Relaxed structures: BaTiSi3O9

Biaxial strain was applied to BaTiSi3O9 in the (10-10) plane. Positive strain is tensile. The atoms and the rest of the lattice relaxed, so that the only stress is the imposed one.

BaTiSi3O9 (P-6c2), relaxed in PBEsol (GPAW):
{"group": "P-6c2", "cell": {"a": 6.655, "c": 9.858}, "sites": [["Ba", "2a", 0, 0, 0], ["O", "6k", 0.1368, 0.4088, 0.75], ["O", "12l", 0.4189, 0.0987, 0.1122], ["Si", "6k", 0.0426, 0.446, 0.25], ["Ti", "2e", "2/3", "1/3", 0]]}

BaTiSi3O9 (P-6c2), -1% biaxial strain in the (10-10) plane, relaxed in r2SCAN (VASP):
{"group": "Ama2", "cell": {"a": 9.71, "b": 6.59, "c": 11.616}, "sites": [["Ba", "4a", 0, 0, 0.9986], ["O", "4b", 0.25, 0.0686, 0.2074], ["O", "4b", 0.25, 0.1604, 0.4304], ["O", "4b", 0.25, 0.2767, 0.8634], ["O", "8c", 0.1122, 0.389, 0.2899], ["O", "8c", 0.1125, 0.2431, 0.6617], ["O", "8c", 0.1127, 0.3711, 0.0481], ["Si", "4b", 0.25, 0.2559, 0.2991], ["Si", "4b", 0.25, 0.3215, 0.7245], ["Si", "4b", 0.25, 0.4259, 0.9774], ["Ti", "4a", 0, 0, 0.6665]]}

BaTiSi3O9 (P-6c2), -1% biaxial strain in the (10-10) plane, relaxed in PBEsol (GPAW):
{"group": "Ama2", "cell": {"a": 9.769, "b": 6.59, "c": 11.618}, "sites": [["Ba", "4a", 0, 0, 0.9985], ["O", "4b", 0.25, 0.07, 0.2055], ["O", "4b", 0.25, 0.1627, 0.432], ["O", "4b", 0.25, 0.2733, 0.8637], ["O", "8c", 0.1114, 0.3916, 0.2907], ["O", "8c", 0.1117, 0.2431, 0.6599], ["O", "8c", 0.1119, 0.3686, 0.0491], ["Si", "4b", 0.25, 0.2575, 0.2991], ["Si", "4b", 0.25, 0.3206, 0.7237], ["Si", "4b", 0.25, 0.4252, 0.9783], ["Ti", "4a", 0, 0, 0.6665]]}

BaTiSi3O9 (P-6c2), -0.5% biaxial strain in the (10-10) plane, relaxed in r2SCAN (VASP):
{"group": "Ama2", "cell": {"a": 9.759, "b": 6.623, "c": 11.57}, "sites": [["Ba", "4a", 0, 0, 0.9993], ["O", "4b", 0.25, 0.0674, 0.2068], ["O", "4b", 0.25, 0.1589, 0.4302], ["O", "4b", 0.25, 0.2764, 0.8636], ["O", "8c", 0.1127, 0.3878, 0.2898], ["O", "8c", 0.1128, 0.2421, 0.6617], ["O", "8c", 0.1129, 0.3716, 0.0483], ["Si", "4b", 0.25, 0.255, 0.2987], ["Si", "4b", 0.25, 0.3209, 0.7242], ["Si", "4b", 0.25, 0.4257, 0.9777], ["Ti", "4a", 0, 0, 0.6666]]}

BaTiSi3O9 (P-6c2), -0.5% biaxial strain in the (10-10) plane, relaxed in PBEsol (GPAW):
{"group": "Ama2", "cell": {"a": 9.818, "b": 6.623, "c": 11.569}, "sites": [["Ba", "4a", 0, 0, 0.9993], ["O", "4b", 0.25, 0.0688, 0.2049], ["O", "4b", 0.25, 0.1611, 0.4318], ["O", "4b", 0.25, 0.273, 0.8639], ["O", "8c", 0.1118, 0.3904, 0.2906], ["O", "8c", 0.112, 0.2421, 0.66], ["O", "8c", 0.1121, 0.3691, 0.0492], ["Si", "4b", 0.25, 0.2566, 0.2987], ["Si", "4b", 0.25, 0.3201, 0.7233], ["Si", "4b", 0.25, 0.4249, 0.9785], ["Ti", "4a", 0, 0, 0.6666]]}

BaTiSi3O9 (P-6c2), +0.5% biaxial strain in the (10-10) plane, relaxed in r2SCAN (VASP):
{"group": "Ama2", "cell": {"a": 9.857, "b": 6.689, "c": 11.48}, "sites": [["Ba", "4a", 0, 0, 0.9992], ["O", "4b", 0.25, 0.2238, 0.6361], ["O", "4b", 0.25, 0.344, 0.0702], ["O", "4b", 0.25, 0.4349, 0.2943], ["O", "8c", 0.1133, 0.1272, 0.4514], ["O", "8c", 0.1134, 0.2597, 0.8381], ["O", "8c", 0.1135, 0.1146, 0.2104], ["Si", "4b", 0.25, 0.0746, 0.5219], ["Si", "4b", 0.25, 0.1801, 0.7765], ["Si", "4b", 0.25, 0.2469, 0.2021], ["Ti", "4a", 0, 0, 0.3332]]}

BaTiSi3O9 (P-6c2), +0.5% biaxial strain in the (10-10) plane, relaxed in PBEsol (GPAW):
{"group": "Ama2", "cell": {"a": 9.917, "b": 6.689, "c": 11.475}, "sites": [["Ba", "4a", 0, 0, 0.9992], ["O", "4b", 0.25, 0.2275, 0.6358], ["O", "4b", 0.25, 0.342, 0.0686], ["O", "4b", 0.25, 0.4336, 0.2963], ["O", "8c", 0.1124, 0.1298, 0.4505], ["O", "8c", 0.1125, 0.2598, 0.8398], ["O", "8c", 0.1127, 0.112, 0.2096], ["Si", "4b", 0.25, 0.0755, 0.5211], ["Si", "4b", 0.25, 0.181, 0.7774], ["Si", "4b", 0.25, 0.2452, 0.2022], ["Ti", "4a", 0, 0, 0.3332]]}

BaTiSi3O9 (P-6c2), +1% biaxial strain in the (10-10) plane, relaxed in r2SCAN (VASP):
{"group": "Ama2", "cell": {"a": 9.906, "b": 6.723, "c": 11.436}, "sites": [["Ba", "4a", 0, 0, 0.9985], ["O", "4b", 0.25, 0.2238, 0.6359], ["O", "4b", 0.25, 0.3453, 0.0704], ["O", "4b", 0.25, 0.436, 0.2949], ["O", "8c", 0.1135, 0.1265, 0.4512], ["O", "8c", 0.1136, 0.2605, 0.838], ["O", "8c", 0.114, 0.1158, 0.2105], ["Si", "4b", 0.25, 0.0746, 0.5217], ["Si", "4b", 0.25, 0.1806, 0.7769], ["Si", "4b", 0.25, 0.2477, 0.2025], ["Ti", "4a", 0, 0, 0.3332]]}

BaTiSi3O9 (P-6c2), +1% biaxial strain in the (10-10) plane, relaxed in PBEsol (GPAW):
{"group": "Ama2", "cell": {"a": 9.966, "b": 6.723, "c": 11.429}, "sites": [["Ba", "4a", 0, 0, 0.0016], ["O", "4b", 0.25, 0.0653, 0.2032], ["O", "4b", 0.25, 0.1566, 0.4313], ["O", "4b", 0.25, 0.2724, 0.8643], ["O", "8c", 0.1126, 0.3709, 0.0497], ["O", "8c", 0.1127, 0.2393, 0.6603], ["O", "8c", 0.1131, 0.3869, 0.2904], ["Si", "4b", 0.25, 0.2539, 0.2974], ["Si", "4b", 0.25, 0.3186, 0.7222], ["Si", "4b", 0.25, 0.4244, 0.9792], ["Ti", "4a", 0, 0, 0.6668]]}

BaTiSi3O9 (P-6c2), +1% biaxial strain in the (10-10) plane, other dimensions held, relaxed in r2SCAN (VASP):
{"group": "Ama2", "cell": {"a": 9.906, "b": 6.723, "c": 11.529}, "sites": [["Ba", "4a", 0, 0, 0.9992], ["O", "4b", 0.25, 0.2225, 0.6358], ["O", "4b", 0.25, 0.3442, 0.071], ["O", "4b", 0.25, 0.436, 0.2939], ["O", "8c", 0.1136, 0.1254, 0.4514], ["O", "8c", 0.1137, 0.2604, 0.8372], ["O", "8c", 0.1139, 0.1157, 0.2112], ["Si", "4b", 0.25, 0.0735, 0.522], ["Si", "4b", 0.25, 0.1805, 0.7761], ["Si", "4b", 0.25, 0.2475, 0.2026], ["Ti", "4a", 0, 0, 0.3332]]}

BaTiSi3O9 (P-6c2), +1% biaxial strain in the (10-10) plane, other dimensions held, relaxed in PBEsol (GPAW):
{"group": "Ama2", "cell": {"a": 9.966, "b": 6.723, "c": 11.529}, "sites": [["Ba", "4a", 0, 0, 0.0009], ["O", "4b", 0.25, 0.0654, 0.2042], ["O", "4b", 0.25, 0.1578, 0.4306], ["O", "4b", 0.25, 0.274, 0.8644], ["O", "8c", 0.1128, 0.372, 0.0495], ["O", "8c", 0.1128, 0.2395, 0.6611], ["O", "8c", 0.1131, 0.387, 0.2896], ["Si", "4b", 0.25, 0.2542, 0.2974], ["Si", "4b", 0.25, 0.3187, 0.7231], ["Si", "4b", 0.25, 0.4255, 0.9789], ["Ti", "4a", 0, 0, 0.6668]]}
